Relaxed structures: KNiF3

In KNiF3, every Ni atom was replaced by Fe, Co or Zn. Each began in the structure of KNiF3, and the atoms and the lattice relaxed within its symmetry.

KNiF3 (Pm-3m), spin-polarized, relaxed in RPBE (GPAW):
{"group": "Pm-3m", "cell": {"a": 4.129}, "sites": [["F", "3c", 0, 0.5, 0.5], ["K", "1a", 0, 0, 0], ["Ni", "1b", 0.5, 0.5, 0.5]]}

KNiF3 (Pm-3m), spin-polarized, relaxed in PBE (SIESTA):
{"group": "Pm-3m", "cell": {"a": 4.045}, "sites": [["F", "3c", 0, 0.5, 0.5], ["K", "1a", 0, 0, 0], ["Ni", "1b", 0.5, 0.5, 0.5]]}

KFeF3 (Pm-3m), spin-polarized, not the ground state, relaxed in PBEsol (VASP):
{"group": "Pm-3m", "cell": {"a": 4.086}, "sites": [["F", "3c", 0, 0.5, 0.5], ["Fe", "1b", 0.5, 0.5, 0.5], ["K", "1a", 0, 0, 0]]}

KFeF3 (Pm-3m), spin-polarized, not the ground state, relaxed in PBE (SIESTA):
{"group": "Pm-3m", "cell": {"a": 4.15}, "sites": [["F", "3c", 0, 0.5, 0.5], ["Fe", "1b", 0.5, 0.5, 0.5], ["K", "1a", 0, 0, 0]]}

KCoF3 (Pm-3m), spin-polarized, relaxed in PBEsol (VASP):
{"group": "Pm-3m", "cell": {"a": 4.021}, "sites": [["Co", "1b", 0.5, 0.5, 0.5], ["F", "3c", 0, 0.5, 0.5], ["K", "1a", 0, 0, 0]]}

KZnF3 (Pm-3m), relaxed in RPBE (GPAW):
{"group": "Pm-3m", "cell": {"a": 4.193}, "sites": [["F", "3c", 0, 0.5, 0.5], ["K", "1a", 0, 0, 0], ["Zn", "1b", 0.5, 0.5, 0.5]]}

KZnF3 (Pm-3m), relaxed in PBE (SIESTA):
{"group": "Pm-3m", "cell": {"a": 4.109}, "sites": [["F", "3c", 0, 0.5, 0.5], ["K", "1a", 0, 0, 0], ["Zn", "1b", 0.5, 0.5, 0.5]]}

KZnF3 (Pm-3m), held on the lattice of KNiF3, relaxed in PBEsol (VASP):
{"group": "Pm-3m", "cell": {"a": 3.976}, "sites": [["F", "3c", 0, 0.5, 0.5], ["K", "1a", 0, 0, 0], ["Zn", "1b", 0.5, 0.5, 0.5]]}

KZnF3 (Pm-3m), held on the lattice of KNiF3, relaxed in PBE (SIESTA):
{"group": "Pm-3m", "cell": {"a": 4.045}, "sites": [["F", "3c", 0, 0.5, 0.5], ["K", "1a", 0, 0, 0], ["Zn", "1b", 0.5, 0.5, 0.5]]}
